Crystal record: CsKNb2N4 (F-43m)

This crystal was built from CsVN2 (Fd-3m) by replacing 50% of the Cs by K in an ordered pattern, then replacing V by Nb.

Method
The geometry is from HSE06 (VASP, 520 eV cutoff) under symmetry constraints. Single-point runs followed with SCAN (GPAW). Values from r2SCAN (VASP) and the machine-learned potential SevenNet-0 follow a separate relaxation.

Computing times, on virtual CPUs of a shared Intel Xeon server
Method | k-points | One run
HSE06 (VASP) | 3×3×3 | not given
r2SCAN (VASP) | 6×6×6 | not given
SCAN (GPAW) | 6×6×6 | 5.9 min on 4 CPUs
rMGGAC (VASP) | 6×6×6 | not given
DD-RSH-CAM (VASP) | 3×3×3 | not given
SevenNet-0 | n/a | under 1 s on 1 CPU
One run is the wall time to compute the 8-atom cell from scratch, at fixed geometry with those k-points, plus any analysis of its bands, orbitals and charges, which differs between methods. One run of DD-RSH-CAM (VASP) leaves out the run for its permittivity. Semilocal runs correct the energies, forces and stresses of HSE06 (VASP) for a coarse k-mesh, and a single run's time leaves them out.

A machine-learned potential finds that this structure, once disturbed, distorts and gains at least 39 meV per atom. The HSE06 k-mesh is coarse, which can put its gap about 0.05 eV off.

Structure
data_CsKNb2N4
_symmetry_space_group_name_H-M 'F-43m'
_symmetry_Int_Tables_number 216
_cell_length_a 8.83
_cell_length_b 8.83
_cell_length_c 8.83
_cell_angle_alpha 90
_cell_angle_beta 90
_cell_angle_gamma 90
loop_
_atom_site_label
_atom_site_fract_x
_atom_site_fract_y
_atom_site_fract_z
N1 0.1249 0.1249 0.1249
Nb1 0 0 0
Nb2 0.25 0.25 0.25
K1 0.25 0.25 0.75
Cs1 0 0 0.5

Properties
Method | Band gap (eV) | Formation energy (eV/atom) | Volume per atom (Å³) | Harmonic-mean electron mass (m_e)
HSE06 | 2.64 | −0.865 | 21.51 | 0.356
r2SCAN | 2.03 | −0.997 | 21.77 | 0.361
SevenNet-0 | n/a | −0.774 | 22.59 | n/a
SCAN | 2.10 | n/a | n/a | 0.367

In HSE06 the gap is nearly direct; the conduction edge is mainly Nb d.

Stability
At 0 K, SevenNet-0 finds it unstable, with imaginary vibration at the zone centre (down to 104i cm⁻¹).